Crystal record: InAlCl6 (C2)

The starting structure is a calculated one from the Open Quantum Materials Database.

Method
VASP relaxed the cell in HSE06+D3, with PBE PAW potentials (Al, Cl, In_d), a 450 eV cutoff, Gaussian smearing of 0.02 eV, 25% exact exchange screened at 0.2 1/Å, and energies, forces and stresses corrected to twice the k-points along each axis by r2SCAN's change. A copy was also relaxed with r2SCAN+D3(BJ) (VASP) and the machine-learned potential PET-MAD-S 1.6+D3(BJ).

Computing times, on virtual CPUs of a shared AMD EPYC server
Method | k-points | One run
HSE06+D3 (VASP) | 2×2×2 | 2.9 min on 1 CPU
r2SCAN+D3(BJ) (VASP) | 5×5×4 | 2.7 min on 1 CPU
r2SCAN+rVV10 (VASP) | 5×5×4 | 3.4 min on 2 CPUs
DD-PBE0 (VASP) | 3×3×3 | 2.2 min on 6 CPUs
HSE06+BSE (VASP) | 5×5×4 | 13 min on 16 CPUs
PET-MAD-S 1.6+D3(BJ) | n/a | under 1 s on 1 CPU
One run is the wall time to compute the 8-atom cell from scratch, at fixed geometry with those k-points, plus any analysis of its bands, orbitals and charges, which differs between methods. One run of DD-PBE0 (VASP) leaves out the run for its permittivity. Semilocal runs correct the energies, forces and stresses of HSE06+D3 (VASP) for a coarse k-mesh, and a single run's time leaves them out. The time of a method with +BSE in its name includes its semilocal bands and screening, but not the run whose gap it borrows.

Optical values are for the mean permittivity over polarisations, from direct transitions, broadened by 0.1 eV or more, and lack excitons, local fields and phonons. They have a k-mesh of their own (8×8×6), which can leave them a few per cent off. For HSE06+D3 they come from its own bands, often on a coarser mesh. The onset of absorption is not the band gap. In tests on known crystals, it was typically 23% too low in PBEsol and 8% too low in r2SCAN, but 9% too high with the hybrid HSE06. In tests on transparent crystals, the index at 589 nm was typically 11% too high in PBEsol and 6% too high in r2SCAN, and 3 or 4% off with the hybrid HSE06. HSE06+D3 (VASP): In tests on layered crystals, this functional mostly had a layer's own lattice within 1%, but put the layers 2 to 3% too far apart. The HSE06+D3 k-mesh is coarse, which can put its gap about 0.1 eV off.

Structure
The crystal is monoclinic (C2). Its primitive cell in extended XYZ format, in Å:
8
Lattice="3.1127 -5.3883 0.0002 3.1127 5.3883 0.0002 -2.0454 0 6.0526" pbc="T T T"
Al 3.113 1.799 0
Cl 0.871 -1.921 1.378
Cl 3.309 -1.921 4.675
Cl 2.956 1.731 4.697
Cl 1.224 1.731 1.356
Cl 4.115 0.2 1.37
Cl 0.065 0.2 4.683
In 3.113 5.387 0

Al has 6 Cl at 2.33 Å; In has 6 Cl at 2.52 Å.

Stability
At 0 K, rev-vdW-DF2 in the program VASP finds no imaginary vibration at the zone centre.

Properties
Property | HSE06+D3 | r2SCAN+D3(BJ) | PET-MAD-S 1.6+D3(BJ)
Band gap (eV) | 5.31 | 4.40 | n/a
Formation energy (eV/atom) | n/a | −1.619 | −1.649
Volume per atom (Å³) | 25.38 | 24.23 | 24.27
Onset of strong absorption (10 per μm), in eV | 5.65 | 4.78 | n/a
Reflectance at 589 nm (%) | 7.9 | 9.4 | n/a
Refractive index at 589 nm | 1.78 | 1.88 | n/a

In HSE06+D3 the gap is indirect; the valence edge is mainly Cl p; the conduction edge is mainly In s and Cl p. Excitons were added by the Bethe-Salpeter equation (HSE06+BSE, in VASP), on PBEsol bands moved rigidly to the gap of HSE06+D3. In tests, such excitons' binding energies lay up to 35% above those of published calculations. The ions are held still. In a polar crystal their screening weakens the real binding, at times severalfold if it is well under 1 eV. The equation's k-mesh and limited bands can put its refractive index 5% off, or 10% near the absorption edge. HSE06's gap is often 1 to 3 eV too narrow in a wide-gap crystal, and about 1 eV in a thin film, which puts the excitons too low by as much, and an index up to 15% too high. In HSE06+BSE, the lowest direct exciton's binding energy is 1.30 eV, the lowest bright exciton's energy is 4.29 eV, the onset of strong absorption is 4.24 eV and the mean refractive index at 589 nm is 1.93. The binding energy counts from the smallest direct gap, and that exciton is dark or weak.